Computed properties of La2RuInO6 (Fm-3m)

La2RuInO6 was derived from La2FeAlO6 (Fm-3m; itself made from LaAlO3 by substitution) by replacing Fe by Ru, then replacing Al by In.

Method
Structure relaxed by LDA in the program VASP. Relaxed separately: the machine-learned potential SevenNet-l3i5.

Computing times, on virtual CPUs of a shared server
Method | k-points | One run
LDA (VASP) | 7×7×7 | 2.4 min on 2 CPUs
SevenNet-l3i5 | n/a | under 1 s on 1 CPU
One run is the wall time to compute the 10-atom cell from scratch, at fixed geometry with those k-points, plus any analysis of its bands, orbitals and charges, which differs between methods.

A machine-learned potential finds that this structure, once disturbed, distorts and gains at least 230 meV per atom. The density of states is a broadened average over interpolated bands, and can be 20% or more from the value at the Fermi level itself. LDA often misses the gap of magnetic compounds like this one. The spins were started parallel, and another order may lie lower.

Structure
The crystal is cubic (Fm-3m). Its primitive cell in JSON:
{"lattice_angstrom": [[0.0, 3.9867, 3.9867], [3.9867, 0.0, 3.9867], [3.9867, 3.9867, 0.0]], "species": ["O", "O", "O", "O", "O", "O", "In", "Ru", "La", "La"], "fractional": [[0.2443, 0.7557, 0.2443], [0.2443, 0.2443, 0.7557], [0.7557, 0.2443, 0.2443], [0.7557, 0.2443, 0.7557], [0.7557, 0.7557, 0.2443], [0.2443, 0.7557, 0.7557], [0.5, 0.5, 0.5], [0.0, 0.0, 0.0], [0.25, 0.25, 0.25], [0.75, 0.75, 0.75]]}

Properties
Method | Formation energy (eV/atom) | Spin moment per atom (μB) | Volume per atom (Å³) | Density of states at E_F (states/eV per atom)
LDA | −2.484 | 0.06 | 12.67 | 0.46
SevenNet-l3i5 | −2.058 | n/a | 13.66 | n/a

It has no band gap in LDA, and the states at the Fermi level are mainly Ru d.

Stability
At 0 K, SevenNet-l3i5 finds it unstable, with imaginary vibration at the zone centre (down to 263i cm⁻¹).